Relaxed structures: HfTiMoCu

Films of HfTiMoCu with (110) faces were cut to different thicknesses. Each has the bulk's composition, and bare surfaces. The in-plane lattice was held at the bulk's, and all atoms relaxed.

HfTiMoCu (P4mm), relaxed in r2SCAN+SOC:
{"group": "P4mm", "cell": {"a": 3.251, "c": 6.17}, "sites": [["Cu", "1b", 0.5, 0.5, 0.2633], ["Hf", "1a", 0, 0, 0.0013], ["Mo", "1b", 0.5, 0.5, 0.7376], ["Ti", "1a", 0, 0, 0.5103]]}

The (110) surface of HfTiMoCu (P4mm), 4.6 Å film, relaxed in r2SCAN:
8
Lattice="6.1702 0 0 0 4.5995 0 0 0 15.2837" pbc="T T F"
Hf 0.032 2.3 6.466
Mo 1.579 0 6.604
Cu 4.602 0 6.694
Ti 2.965 2.3 6.651
Ti 2.965 0 8.633
Cu 4.602 2.3 8.59
Mo 1.579 2.3 8.679
Hf 0.032 0 8.818

The (110) surface of HfTiMoCu (P4mm), 4.6 Å film, relaxed in PBEsol:
8
Lattice="6.1063 0 0 0 4.5672 0 0 0 15.2837" pbc="T T F"
Hf 0.026 2.284 6.455
Mo 1.564 0 6.646
Ti 2.945 2.284 6.623
Cu 4.548 0 6.698
Mo 1.564 2.284 8.638
Cu 4.548 2.284 8.585
Ti 2.945 0 8.661
Hf 0.026 0 8.828

The (110) surface of HfTiMoCu (P4mm), 4.6 Å film, relaxed in r2SCAN+SOC:
8
Lattice="6.1702 0 0 0 4.5977 0 0 0 15.2837" pbc="T T F"
Hf 0.03 2.299 6.468
Mo 1.579 0 6.602
Cu 4.604 0 6.693
Ti 2.965 2.299 6.651
Ti 2.965 0 8.633
Cu 4.604 2.299 8.591
Mo 1.579 2.299 8.682
Hf 0.03 0 8.816

The (110) surface of HfTiMoCu (P4mm), 6.9 Å film, relaxed in r2SCAN:
12
Lattice="6.1702 0 0 0 4.5995 0 0 0 17.5673" pbc="T T F"
Hf 0.036 2.3 6.438
Mo 1.63 0 6.565
Cu 4.548 0 6.619
Ti 3.018 2.3 6.672
Ti 2.972 0 8.784
Hf 6.114 0 8.784
Mo 1.553 2.3 8.784
Cu 4.6 2.3 8.784
Cu 4.548 0 10.948
Ti 3.018 2.3 10.896
Mo 1.63 0 11.003
Hf 0.036 2.3 11.13

The (110) surface of HfTiMoCu (P4mm), 6.9 Å film, relaxed in PBEsol:
12
Lattice="6.1063 0 0 0 4.5672 0 0 0 17.5673" pbc="T T F"
Hf 0.035 2.284 6.444
Mo 1.609 0 6.604
Cu 4.497 0 6.622
Ti 2.99 2.284 6.659
Ti 2.949 0 8.784
Hf 6.05 0 8.784
Mo 1.547 2.284 8.784
Cu 4.548 2.284 8.784
Cu 4.497 0 10.945
Ti 2.99 2.284 10.908
Mo 1.609 0 10.964
Hf 0.035 2.284 11.123

The (110) surface of HfTiMoCu (P4mm), 6.9 Å film, relaxed in r2SCAN+SOC:
12
Lattice="6.1702 0 0 0 4.5977 0 0 0 17.5673" pbc="T T F"
Hf 0.033 2.299 6.441
Mo 1.629 0 6.564
Cu 4.551 0 6.621
Ti 3.018 2.299 6.668
Ti 2.974 0 8.784
Hf 6.116 0 8.784
Mo 1.554 2.299 8.784
Cu 4.601 2.299 8.784
Cu 4.551 0 10.947
Ti 3.018 2.299 10.899
Mo 1.629 0 11.003
Hf 0.033 2.299 11.126

The (110) surface of HfTiMoCu (P4mm), 9.1 Å film, relaxed in r2SCAN:
16
Lattice="6.1702 0 0 0 4.5995 0 0 0 19.851" pbc="T T F"
Hf 0.048 2.3 6.433
Mo 1.665 0 6.567
Cu 4.543 0 6.613
Ti 3.009 2.3 6.674
Hf 6.129 0 8.743
Cu 4.58 2.3 8.739
Ti 2.99 0 8.768
Mo 1.562 2.3 8.777
Mo 1.562 0 11.074
Cu 4.58 0 11.112
Ti 2.99 2.3 11.083
Hf 6.129 2.3 11.108
Ti 3.009 0 13.177
Cu 4.543 2.3 13.238
Mo 1.665 2.3 13.284
Hf 0.048 0 13.418

The (110) surface of HfTiMoCu (P4mm), 9.1 Å film, relaxed in PBEsol:
16
Lattice="6.1063 0 0 0 4.5672 0 0 0 19.851" pbc="T T F"
Hf 0.049 2.284 6.441
Mo 1.64 0 6.615
Cu 4.494 0 6.625
Ti 2.984 2.284 6.675
Cu 4.527 2.284 8.747
Ti 2.965 0 8.781
Hf 6.063 0 8.756
Mo 1.552 2.284 8.782
Mo 1.552 0 11.069
Cu 4.527 0 11.104
Ti 2.965 2.284 11.07
Hf 6.063 2.284 11.095
Ti 2.984 0 13.176
Mo 1.64 2.284 13.236
Cu 4.494 2.284 13.226
Hf 0.049 0 13.41

The (110) surface of HfTiMoCu (P4mm), 9.1 Å film, relaxed in r2SCAN+SOC:
16
Lattice="6.1702 0 0 0 4.5977 0 0 0 19.851" pbc="T T F"
Hf 0.045 2.299 6.439
Mo 1.662 0 6.565
Cu 4.546 0 6.615
Ti 3.009 2.299 6.671
Hf 6.13 0 8.745
Cu 4.581 2.299 8.74
Ti 2.991 0 8.768
Mo 1.564 2.299 8.778
Mo 1.564 0 11.073
Cu 4.581 0 11.111
Ti 2.991 2.299 11.083
Hf 6.13 2.299 11.106
Ti 3.009 0 13.18
Cu 4.546 2.299 13.236
Mo 1.662 2.299 13.286
Hf 0.045 0 13.412
